Relaxed structures: GeBi3SbTe7

In GeBi3SbTe7, every Te atom was replaced by S or Se. Each began in the structure of GeBi3SbTe7, and the atoms and the lattice relaxed within its symmetry.

GeBi3SbS7 (P3m1), relaxed in rVV10:
{"group": "P3m1", "cell": {"a": 4.032, "c": 21.738}, "sites": [["Bi", "1b", "1/3", "2/3", 0.5866], ["Bi", "1b", "1/3", "2/3", 0.8432], ["Bi", "1c", "2/3", "1/3", 0.4109], ["Ge", "1a", 0, 0, 0.0029], ["S", "1a", 0, 0, 0.2224], ["S", "1a", 0, 0, 0.4986], ["S", "1a", 0, 0, 0.7751], ["S", "1b", "1/3", "2/3", 0.0732], ["S", "1b", "1/3", "2/3", 0.3425], ["S", "1c", "2/3", "1/3", 0.6548], ["S", "1c", "2/3", "1/3", 0.9319], ["Sb", "1c", "2/3", "1/3", 0.158]]}

GeBi3SbSe7 (P3m1), relaxed in rVV10:
{"group": "P3m1", "cell": {"a": 4.181, "c": 22.599}, "sites": [["Bi", "1b", "1/3", "2/3", 0.5863], ["Bi", "1b", "1/3", "2/3", 0.8432], ["Bi", "1c", "2/3", "1/3", 0.4111], ["Ge", "1a", 0, 0, 0.0028], ["Sb", "1c", "2/3", "1/3", 0.158], ["Se", "1a", 0, 0, 0.2259], ["Se", "1a", 0, 0, 0.4985], ["Se", "1a", 0, 0, 0.772], ["Se", "1b", "1/3", "2/3", 0.0733], ["Se", "1b", "1/3", "2/3", 0.3397], ["Se", "1c", "2/3", "1/3", 0.6575], ["Se", "1c", "2/3", "1/3", 0.9317]]}
